Computed properties of ErAlH6 (R-3m)

This crystal was modelled from NdAlH6 (R-3m) by replacing Nd by Er.

PBEsol: plane-wave DFT (VASP), gave the structure
HSEsol: hybrid DFT (VASP), at the PBEsol geometry
SevenNet-l3i5: machine-learned potential, relaxed for itself

Computing times, on virtual CPUs of a shared Intel Xeon server
Method | k-points | One run
PBEsol (VASP) | 10×10×10 | 3.3 min on 4 CPUs
HSEsol (VASP) | 5×5×5 | 7.2 min on 16 CPUs
HSE06 (VASP) | 10×10×10 | 2.3 h on 16 CPUs
SevenNet-l3i5 | n/a | 1.4 s on 1 CPU
One run is the wall time to compute the 8-atom cell from scratch, at fixed geometry with those k-points, plus any analysis of its bands, orbitals and charges, which differs between methods. HSE06 (VASP) takes its exact exchange from every second k-point along each axis.

PBEsol: Without U the 4f levels lie too near the Fermi level. HSEsol: An open 4f shell can settle in one of several states. HSEsol is HSE06's screened hybrid on PBEsol in place of PBE. The spins were started parallel, and another order may lie lower.

data_ErAlH6
_symmetry_space_group_name_H-M 'R-3m'
_symmetry_Int_Tables_number 166
_cell_length_a 6.127
_cell_length_b 6.127
_cell_length_c 5.892
_cell_angle_alpha 90
_cell_angle_beta 90
_cell_angle_gamma 120
loop_
_atom_site_label
_atom_site_fract_x
_atom_site_fract_y
_atom_site_fract_z
H1 0.4193 0.2096 0.0226
Al1 0 0 0.5
Er1 0 0 0

Al has 6 H at 1.72 Å.

At 0 K, SevenNet-l3i5 finds it unstable, with imaginary vibration at the zone centre (down to 273i cm⁻¹).

Band gap (eV): PBEsol gives 0.12, HSEsol gives 2.79
Formation energy (eV/atom): PBEsol gives −0.307, SevenNet-l3i5 gives −0.237
Spin moment per atom (μB): PBEsol gives 0.37, HSEsol gives 0.37
Volume per atom (Å³): PBEsol gives 7.98, SevenNet-l3i5 gives 8.37
Bulk modulus (GPa): SevenNet-l3i5 gives 70

The PBEsol gap is so narrow that the bands may be crossed or inverted. OFR2 in the program VASP has no result, as it failed a test of convergence.